Computed properties of Cr2CuRuNi2Ga2 (C222)

This crystal was built from VRuNiGa (I-4m2) by replacing 50% of the Ru by Cu in an ordered pattern, then replacing V by Cr.

Method
The geometry is from PBEsol (our DFT code, 420 eV cutoff) under symmetry constraints. Single-point runs followed with LDA+SOC (VASP). Values from the machine-learned potential PET-OMat-S follow a separate relaxation.

Computing times, on virtual CPUs of a shared AMD EPYC server
Method | k-points | One run
PBEsol (our DFT code) | 9×9×7 | 2.3 min on 1 CPU
LDA+SOC (VASP) | 9×9×7 | not given
PET-OMat-S | n/a | under 1 s on 1 CPU
PBEsol+DMFT (w2dynamics) | 8×8×6 | not given
One run is the wall time to compute the 8-atom cell from scratch, at fixed geometry with those k-points, plus any analysis of its bands, orbitals and charges, which differs between methods. DMFT's k-points and times are for primitive cells, which can have fewer atoms, and one run covers its bands and all the iterations of its loop.

Bulk Cr2CuRuNi2Ga2 was computed with parallel spins. At its relaxed geometry under PBEsol, the lower of two antiparallel starts ends about 15 meV per magnetic atom lower, so the moment, gap and stability given are not the ground state's.

Structure
The crystal is orthorhombic (C222). Its primitive cell in extended XYZ format, in Å:
8
Lattice="-1.885 1.885 3.4111 1.885 -1.885 3.4111 3.7894 3.7894 0" pbc="T T T"
Cr 3.738 3.738 0
Cr 1.946 1.946 3.411
Ni 1.89 0.005 1.706
Ni 1.9 3.785 1.706
Ga 0.055 0.055 3.411
Ga 1.839 1.839 0
Cu 0.005 1.89 1.706
Ru 3.785 1.9 1.706

Properties
Property | Method and value
Formation energy (eV/atom) | PBEsol gives −0.079, PET-OMat-S gives −0.081
Spin moment per atom (μB) | PBEsol gives 0.55, LDA+SOC gives 0.46
Volume per atom (Å³) | PBEsol gives 12.18, PET-OMat-S gives 12.68
Bulk modulus (GPa) | PBEsol gives 185, PET-OMat-S gives 146

It has no band gap in PBEsol, and the states at the Fermi level are mainly Cr d and Ni d. r2SCAN in our DFT code has no result, as it relaxes the crystal to another structure. Dynamical mean-field theory (PBEsol+DMFT in w2dynamics; U = 4.5 eV and J = 0.7 eV on Cr d; U = 8.5 eV and J = 0.93 eV on Ni d; U = 4.7 eV and J = 0.62 eV on Ru d) describes the paramagnet at 600 K. Such results depend on U and J. The paramagnet is a bad metal, in which d electrons of Cr scatter too strongly to form quasiparticles, so it has no mass enhancement. It has unscreened d moments of up to 2.6 μB.

Stability
At 0 K, PBEsol finds no imaginary vibration at the zone centre.